Relaxed structures: GaSe

Biaxial strain was applied to a sheet of GaSe in its plane. Positive strain is tensile. Only the atoms relaxed in the strained cells.

A sheet of GaSe, +1% biaxial strain in its plane, relaxed in PBEsol (GPAW):
4
Lattice="3.7896 0 0 -1.8948 3.2819 0 0 0 17.821" pbc="T T F"
Se 1.895 1.094 6.523
Ga 0 0 7.689
Ga 0 0 10.132
Se 1.895 1.094 11.298

A sheet of GaSe, +1% biaxial strain in its plane, relaxed in r2SCAN (VASP):
4
Lattice="3.8051 0 0 -1.9026 3.2953 0 0 0 17.821" pbc="T T F"
Se 1.903 1.098 6.549
Ga 0 0 7.689
Ga 0 0 10.131
Se 1.903 1.098 11.271

A sheet of GaSe, +1% biaxial strain in its plane, relaxed in LDA (SIESTA):
4
Lattice="3.779 0 0 -1.8895 3.2727 0 0 0 17.821" pbc="T T F"
Se 1.89 1.091 6.537
Ga 0 0 7.702
Ga 0 0 10.119
Se 1.89 1.091 11.284

A sheet of GaSe, +2% biaxial strain in its plane, relaxed in PBEsol (GPAW):
4
Lattice="3.8272 0 0 -1.9136 3.3144 0 0 0 17.821" pbc="T T F"
Se 1.914 1.105 6.54
Ga 0 0 7.688
Ga 0 0 10.132
Se 1.914 1.105 11.281

A sheet of GaSe, +2% biaxial strain in its plane, relaxed in r2SCAN (VASP):
4
Lattice="3.8428 0 0 -1.9214 3.328 0 0 0 17.821" pbc="T T F"
Se 1.921 1.109 6.565
Ga 0 0 7.688
Ga 0 0 10.132
Se 1.921 1.109 11.256

A sheet of GaSe, +2% biaxial strain in its plane, relaxed in LDA (SIESTA):
4
Lattice="3.8164 0 0 -1.9082 3.3051 0 0 0 17.821" pbc="T T F"
Se 1.908 1.102 6.554
Ga 0 0 7.701
Ga 0 0 10.119
Se 1.908 1.102 11.267

A sheet of GaSe, +4% biaxial strain in its plane, relaxed in PBEsol (GPAW):
4
Lattice="3.9022 0 0 -1.9511 3.3794 0 0 0 17.821" pbc="T T F"
Se 1.951 1.126 6.576
Ga 0 0 7.687
Ga 0 0 10.134
Se 1.951 1.126 11.245

A sheet of GaSe, +4% biaxial strain in its plane, relaxed in LDA (Quantum ESPRESSO):
4
Lattice="3.8525 0 0 -1.9263 3.3364 0 0 0 17.821" pbc="T T F"
Se 1.926 1.112 6.61
Ga 0 0 7.706
Ga 0 0 10.115
Se 1.926 1.112 11.211

A sheet of GaSe, +4% biaxial strain in its plane, relaxed in r2SCAN (VASP):
4
Lattice="3.9182 0 0 -1.9591 3.3932 0 0 0 17.821" pbc="T T F"
Se 1.959 1.131 6.599
Ga 0 0 7.688
Ga 0 0 10.133
Se 1.959 1.131 11.222
